Orthorhombic CuPt2AgAl4 from first principles

CuPt2AgAl4 was derived from CoPt2AgAl4 (Pmmm; itself made from CoNiAl2 by substitution) by replacing Co by Cu.

How was it computed?
The geometry is from PBEsol (our DFT code, 420 eV cutoff) under symmetry constraints. Values from the hybrid HSE06 (our DFT code) follow a separate relaxation.

Computing times, on virtual CPUs of a shared AMD EPYC server
Method | k-points | One run
PBEsol (our DFT code) | 12×6×6 | 47 s on 1 CPU
r2SCAN (VASP) | 12×6×6 | not given
mBEEF (VASP) | 12×6×6 | not given
HSE06 (our DFT code) | 10×5×5 | 50 s on 4 CPUs
One run is the wall time to compute the 8-atom cell from scratch, at fixed geometry with those k-points, plus any analysis of its bands, orbitals and charges, which differs between methods.

HSE06 tends to make a metal's bands too wide and its moments too large, so a GGA is often nearer to measurement. The density of states is a broadened average over interpolated bands, and can be 20% or more from the value at the Fermi level itself.

Where are the atoms?
The crystal is orthorhombic (Pmmm). Its primitive cell in JSON:
{"lattice_angstrom": [[3.1177, 0.0, 0.0], [0.0, 5.8849, 0.0], [0.0, 0.0, 6.2681]], "species": ["Al", "Al", "Al", "Al", "Cu", "Ag", "Pt", "Pt"], "fractional": [[0.0, 0.7466, 0.7595], [0.0, 0.2534, 0.7595], [0.0, 0.7466, 0.2405], [0.0, 0.2534, 0.2405], [0.5, 0.0, 0.0], [0.5, 0.0, 0.5], [0.5, 0.5, 0.0], [0.5, 0.5, 0.5]]}

What does the calculation predict?
Formation energy (eV/atom): PBEsol gives −0.540, HSE06 gives −0.619
Volume per atom (Å³): PBEsol gives 14.38, HSE06 gives 14.57
Density of states at E_F (states/eV per atom): PBEsol gives 0.26, HSE06 gives 0.18

It has no band gap in PBEsol. It has none in HSE06 either. The machine-learned potential MACE-MPA-0 has no result, as it relaxes the crystal to another structure. The force field EAM has no result, as it relaxes the crystal to another structure.